Relaxed structures: GeSiO4

In GeSiO4, every Ge atom was replaced by Ti, Zr, Hf or Pb. Each began in the structure of GeSiO4, and the atoms and the lattice relaxed within its symmetry.

ZrSiO4 (C2221), relaxed in PBE (VASP):
{"group": "C222_1", "cell": {"a": 11.287, "b": 11.4, "c": 8.011}, "sites": [["O", "4a", 0.0607, 0.5, 0], ["O", "4a", 0.1284, 0, 0], ["O", "4b", 0, 0.0881, 0.75], ["O", "4b", 0, 0.304, 0.25], ["O", "8c", 0.1387, 0.2291, 0.9381], ["O", "8c", 0.2339, 0.0851, 0.7219], ["Si", "8c", 0.124, 0.0994, 0.8532], ["Zr", "8c", 0.1246, 0.3575, 0.1008]]}

HfSiO4 (C2221), relaxed in PBE (VASP):
{"group": "C222_1", "cell": {"a": 11.276, "b": 11.358, "c": 8.023}, "sites": [["Hf", "8c", 0.1258, 0.3586, 0.1042], ["O", "4a", 0.0656, 0.5, 0], ["O", "4a", 0.124, 0, 0], ["O", "4b", 0, 0.0945, 0.75], ["O", "4b", 0, 0.3083, 0.25], ["O", "8c", 0.1397, 0.2302, 0.9446], ["O", "8c", 0.2339, 0.0874, 0.7262], ["Si", "8c", 0.1232, 0.1018, 0.8559]]}

PbSiO4 (C2221), relaxed in PBE (VASP):
{"group": "C222_1", "cell": {"a": 10.896, "b": 10.937, "c": 7.456}, "sites": [["O", "4a", 0.0247, 0, 0], ["O", "4a", 0.0938, 0.5, 0], ["O", "4b", 0, 0.2451, 0.75], ["O", "4b", 0, 0.3578, 0.25], ["O", "8c", 0.1986, 0.2773, 0.0741], ["O", "8c", 0.2264, 0.4585, 0.2953], ["Pb", "8c", 0.1287, 0.1456, 0.8985], ["Si", "8c", 0.1278, 0.3993, 0.1527]]}

ZrSiO4 (C2221), held on the lattice of GeSiO4, relaxed in PBE (VASP):
{"group": "C222_1", "cell": {"a": 10.132, "b": 10.139, "c": 7.481}, "sites": [["O", "4a", 0.1605, 0, 0.5], ["O", "4a", 0.2314, 0.5, 0.5], ["O", "4b", 0, 0.0796, 0.25], ["O", "4b", 0, 0.4706, 0.75], ["O", "8c", 0.0289, 0.23, 0.5456], ["O", "8c", 0.2264, 0.2098, 0.3239], ["Si", "8c", 0.099, 0.1309, 0.4047], ["Zr", "8c", 0.146, 0.368, 0.65]]}
